Relaxed structures: Pt5NiGe3

Films of Pt5NiGe3 with (010) faces were cut to different thicknesses. Each has the bulk's composition, and bare surfaces. Indices refer to the conventional cell of the ordered crystal (Amm2). On the hexagonal axes of the simpler crystal in which Ni and Pt aren't told apart, (010) is of the type {10-10}. The in-plane lattice was held at the bulk's, and all atoms relaxed.

Pt5NiGe3 (Amm2), relaxed in r2SCAN+rVV10:
{"group": "Amm2", "cell": {"a": 3.553, "b": 11.482, "c": 6.506}, "sites": [["Ge", "2b", 0.5, 0, 0.0014], ["Ge", "4d", 0, 0.1581, 0.508], ["Ni", "2a", 0, 0, 0.7434], ["Pt", "2b", 0.5, 0, 0.3982], ["Pt", "4d", 0, 0.141, 0.136], ["Pt", "4e", 0.5, 0.179, 0.7845]]}

The (010) surface of Pt5NiGe3 (Amm2), 5.8 Å film, relaxed in r2SCAN:
9
Lattice="6.5225 0 0 0 3.5766 0 0 0 17.1775" pbc="T T F"
Ge 6.496 0 6.718
Pt 4.785 1.788 6.729
Pt 2.432 0 6.968
Ni 4.773 0 8.589
Pt 0.601 1.788 8.589
Ge 3.075 1.788 8.589
Pt 2.432 0 10.21
Pt 4.785 1.788 10.448
Ge 6.496 0 10.46

The (010) surface of Pt5NiGe3 (Amm2), 5.8 Å film, relaxed in PBEsol:
9
Lattice="6.535 0 0 0 3.5063 0 0 0 17.1775" pbc="T T F"
Ge 6.517 0 6.705
Pt 4.777 1.753 6.708
Pt 2.439 0 6.949
Ni 4.796 0 8.589
Pt 0.597 1.753 8.589
Ge 3.084 1.753 8.589
Pt 2.439 0 10.228
Ge 6.517 0 10.473
Pt 4.777 1.753 10.47

The (010) surface of Pt5NiGe3 (Amm2), 5.8 Å film, relaxed in r2SCAN+rVV10:
9
Lattice="6.5054 0 0 0 3.554 0 0 0 17.1775" pbc="T T F"
Ge 6.482 0 6.711
Pt 4.767 1.777 6.726
Pt 2.428 0 6.963
Ni 4.766 0 8.589
Pt 0.594 1.777 8.589
Ge 3.065 1.777 8.589
Pt 2.428 0 10.215
Ge 6.482 0 10.467
Pt 4.767 1.777 10.452

The (010) surface of Pt5NiGe3 (Amm2), 11.5 Å film, relaxed in r2SCAN:
18
Lattice="6.5225 0 0 0 3.5766 0 0 0 22.9387" pbc="T T F"
Ge 0.042 0 6.644
Pt 4.866 1.788 6.731
Pt 2.501 0 7.008
Pt 0.65 1.788 8.521
Ni 4.831 0 8.614
Ge 3.163 1.788 8.587
Pt 2.298 0 10.282
Ge 6.402 0 10.341
Pt 4.6 1.788 10.629
Pt 1.338 1.788 12.309
Ge 3.141 0 12.598
Pt 5.559 0 12.656
Ni 1.57 0 14.325
Pt 3.911 1.788 14.418
Ge 6.424 1.788 14.352
Pt 5.762 0 15.931
Pt 1.605 1.788 16.208
Ge 3.303 0 16.295

The (010) surface of Pt5NiGe3 (Amm2), 11.5 Å film, relaxed in PBEsol:
18
Lattice="6.535 0 0 0 3.5063 0 0 0 22.9387" pbc="T T F"
Ge 0.061 0 6.63
Pt 4.866 1.753 6.72
Pt 2.52 0 6.979
Pt 0.647 1.753 8.509
Ni 4.88 0 8.634
Ge 3.185 1.753 8.588
Pt 2.29 0 10.251
Ge 6.409 0 10.372
Pt 4.551 1.753 10.688
Pt 1.283 1.753 12.251
Ge 3.141 0 12.567
Pt 5.557 0 12.687
Ni 1.612 0 14.305
Pt 3.915 1.753 14.43
Ge 6.452 1.753 14.351
Pt 5.788 0 15.96
Pt 1.598 1.753 16.219
Ge 3.329 0 16.308

The (010) surface of Pt5NiGe3 (Amm2), 11.5 Å film, relaxed in r2SCAN+rVV10:
18
Lattice="6.5054 0 0 0 3.554 0 0 0 22.9387" pbc="T T F"
Ge 0.047 0 6.647
Pt 4.849 1.777 6.738
Pt 2.499 0 7.009
Pt 0.644 1.777 8.529
Ni 4.829 0 8.629
Ge 3.158 1.777 8.596
Pt 2.292 0 10.273
Ge 6.385 0 10.354
Pt 4.572 1.777 10.653
Pt 1.319 1.777 12.285
Ge 3.132 0 12.584
Pt 5.545 0 12.666
Ni 1.576 0 14.31
Ge 6.411 1.777 14.343
Pt 3.897 1.777 14.41
Pt 5.752 0 15.929
Pt 1.596 1.777 16.201
Ge 3.299 0 16.292

The (010) surface of Pt5NiGe3 (Amm2), 17.3 Å film, relaxed in r2SCAN:
27
Lattice="6.5225 0 0 0 3.5766 0 0 0 28.6999" pbc="T T F"
Ge 0.08 0 6.66
Pt 4.897 1.788 6.728
Pt 2.545 0 7.012
Pt 0.676 1.788 8.51
Ni 4.883 0 8.622
Ge 3.202 1.788 8.589
Pt 2.307 0 10.254
Ge 6.416 0 10.382
Pt 4.612 1.788 10.642
Pt 1.338 1.788 12.294
Ge 3.15 0 12.558
Pt 5.579 0 12.7
Ni 1.603 0 14.35
Pt 3.896 1.788 14.35
Ge 6.447 1.788 14.35
Pt 5.579 0 16
Ge 3.15 0 16.142
Pt 1.338 1.788 16.406
Pt 4.612 1.788 18.058
Ge 6.416 0 18.317
Pt 2.307 0 18.446
Ni 4.883 0 20.078
Ge 3.202 1.788 20.111
Pt 0.676 1.788 20.19
Pt 2.545 0 21.687
Ge 0.08 0 22.04
Pt 4.897 1.788 21.972

The (010) surface of Pt5NiGe3 (Amm2), 17.3 Å film, relaxed in PBEsol:
27
Lattice="6.535 0 0 0 3.5063 0 0 0 28.6999" pbc="T T F"
Ge 0.091 0 6.638
Pt 4.894 1.753 6.713
Pt 2.553 0 6.99
Pt 0.672 1.753 8.504
Ni 4.921 0 8.633
Ge 3.221 1.753 8.591
Pt 2.304 0 10.236
Ge 6.428 0 10.395
Pt 4.577 1.753 10.685
Pt 1.309 1.753 12.258
Ge 3.163 0 12.539
Pt 5.592 0 12.712
Ni 1.649 0 14.35
Pt 3.904 1.753 14.35
Ge 6.485 1.753 14.35
Pt 5.592 0 15.988
Ge 3.163 0 16.161
Pt 1.309 1.753 16.442
Pt 4.577 1.753 18.015
Ge 6.428 0 18.304
Pt 2.304 0 18.464
Ni 4.921 0 20.067
Ge 3.221 1.753 20.109
Pt 0.672 1.753 20.195
Pt 2.553 0 21.71
Pt 4.894 1.753 21.987
Ge 0.091 0 22.062

The (010) surface of Pt5NiGe3 (Amm2), 17.3 Å film, relaxed in r2SCAN+rVV10:
27
Lattice="6.5054 0 0 0 3.554 0 0 0 28.6999" pbc="T T F"
Ge 0.08 0 6.67
Pt 4.878 1.777 6.745
Pt 2.536 0 7.029
Pt 0.668 1.777 8.532
Ni 4.877 0 8.646
Ge 3.196 1.777 8.609
Pt 2.302 0 10.258
Ge 6.399 0 10.402
Pt 4.587 1.777 10.674
Pt 1.328 1.777 12.286
Ge 3.147 0 12.556
Pt 5.57 0 12.716
Ni 1.614 0 14.35
Pt 3.882 1.777 14.35
Ge 6.442 1.777 14.35
Pt 5.57 0 15.984
Ge 3.147 0 16.144
Pt 1.328 1.777 16.414
Pt 4.587 1.777 18.026
Ge 6.399 0 18.298
Pt 2.302 0 18.442
Ni 4.877 0 20.054
Ge 3.196 1.777 20.091
Pt 0.668 1.777 20.168
Pt 2.536 0 21.671
Ge 0.08 0 22.03
Pt 4.878 1.777 21.955
